Relaxed structures: LiAlO2

Biaxial strain was applied to LiAlO2 in the (11-20) plane. Positive strain is tensile. Indices refer to the conventional cell of the ordered crystal (R-3m). On the cubic axes of the simpler crystal in which Li and Al aren't told apart, (11-20) is of the type {110}. The atoms and the rest of the lattice relaxed, so that the only stress is the imposed one.

LiAlO2 (R-3m), -0.8% biaxial strain in the (11-20) plane, relaxed in PBEsol (Quantum ESPRESSO):
{"group": "C2/m", "cell": {"a": 4.82, "b": 2.812, "c": 4.962, "beta": 108.89}, "sites": [["Al", "2d", 0, 0.5, 0.5], ["Li", "2a", 0, 0, 0], ["O", "4i", 0.2394, 0, 0.718]]}

LiAlO2 (R-3m), -0.8% biaxial strain in the (11-20) plane, relaxed in r2SCAN (VASP):
{"group": "C2/m", "cell": {"a": 4.803, "b": 2.802, "c": 4.947, "beta": 108.88}, "sites": [["Al", "2d", 0, 0.5, 0.5], ["Li", "2a", 0, 0, 0], ["O", "4i", 0.2389, 0, 0.7166]]}

LiAlO2 (R-3m), -0.8% biaxial strain in the (11-20) plane, relaxed in PBE (CP2K):
{"group": "C2/m", "cell": {"a": 4.852, "b": 2.83, "c": 5.015, "beta": 108.81}, "sites": [["Al", "2d", 0, 0.5, 0.5], ["Li", "2a", 0, 0, 0], ["O", "4i", 0.2389, 0, 0.7162]]}

LiAlO2 (R-3m), +0.8% biaxial strain in the (11-20) plane, relaxed in PBEsol (Quantum ESPRESSO):
{"group": "C2/m", "cell": {"a": 4.898, "b": 2.799, "c": 5.042, "beta": 108.89}, "sites": [["Al", "2d", 0, 0.5, 0.5], ["Li", "2a", 0, 0, 0], ["O", "4i", 0.2383, 0, 0.7151]]}

LiAlO2 (R-3m), +0.8% biaxial strain in the (11-20) plane, relaxed in r2SCAN (VASP):
{"group": "C2/m", "cell": {"a": 4.881, "b": 2.79, "c": 5.026, "beta": 108.88}, "sites": [["Al", "2d", 0, 0.5, 0.5], ["Li", "2a", 0, 0, 0], ["O", "4i", 0.2378, 0, 0.7138]]}

LiAlO2 (R-3m), +0.8% biaxial strain in the (11-20) plane, relaxed in PBE (CP2K):
{"group": "C2/m", "cell": {"a": 4.93, "b": 2.818, "c": 5.096, "beta": 108.81}, "sites": [["Al", "2d", 0, 0.5, 0.5], ["Li", "2a", 0, 0, 0], ["O", "4i", 0.2375, 0, 0.7134]]}

LiAlO2 (R-3m), +1.6% biaxial strain in the (11-20) plane, relaxed in PBEsol (Quantum ESPRESSO):
{"group": "C2/m", "cell": {"a": 4.937, "b": 2.793, "c": 5.082, "beta": 108.89}, "sites": [["Al", "2d", 0, 0.5, 0.5], ["Li", "2a", 0, 0, 0], ["O", "4i", 0.2376, 0, 0.7137]]}

LiAlO2 (R-3m), +1.6% biaxial strain in the (11-20) plane, relaxed in r2SCAN (VASP):
{"group": "C2/m", "cell": {"a": 4.919, "b": 2.784, "c": 5.066, "beta": 108.88}, "sites": [["Al", "2d", 0, 0.5, 0.5], ["Li", "2a", 0, 0, 0], ["O", "4i", 0.2371, 0, 0.7124]]}

LiAlO2 (R-3m), +1.6% biaxial strain in the (11-20) plane, relaxed in PBE (CP2K):
{"group": "C2/m", "cell": {"a": 4.969, "b": 2.813, "c": 5.136, "beta": 108.81}, "sites": [["Al", "2d", 0, 0.5, 0.5], ["Li", "2a", 0, 0, 0], ["O", "4i", 0.2367, 0, 0.712]]}

LiAlO2 (R-3m), +1.6% biaxial strain in the (11-20) plane, other dimensions held, relaxed in PBEsol (Quantum ESPRESSO):
{"group": "C2/m", "cell": {"a": 4.937, "b": 2.805, "c": 5.082, "beta": 108.89}, "sites": [["Al", "2d", 0, 0.5, 0.5], ["Li", "2a", 0, 0, 0], ["O", "4i", 0.2375, 0, 0.7135]]}

LiAlO2 (R-3m), +1.6% biaxial strain in the (11-20) plane, other dimensions held, relaxed in r2SCAN (VASP):
{"group": "C2/m", "cell": {"a": 4.919, "b": 2.795, "c": 5.066, "beta": 108.88}, "sites": [["Al", "2d", 0, 0.5, 0.5], ["Li", "2a", 0, 0, 0], ["O", "4i", 0.2371, 0, 0.7122]]}

LiAlO2 (R-3m), +1.6% biaxial strain in the (11-20) plane, other dimensions held, relaxed in PBE (CP2K):
{"group": "C2/m", "cell": {"a": 4.969, "b": 2.824, "c": 5.136, "beta": 108.81}, "sites": [["Al", "2d", 0, 0.5, 0.5], ["Li", "2a", 0, 0, 0], ["O", "4i", 0.2367, 0, 0.7118]]}
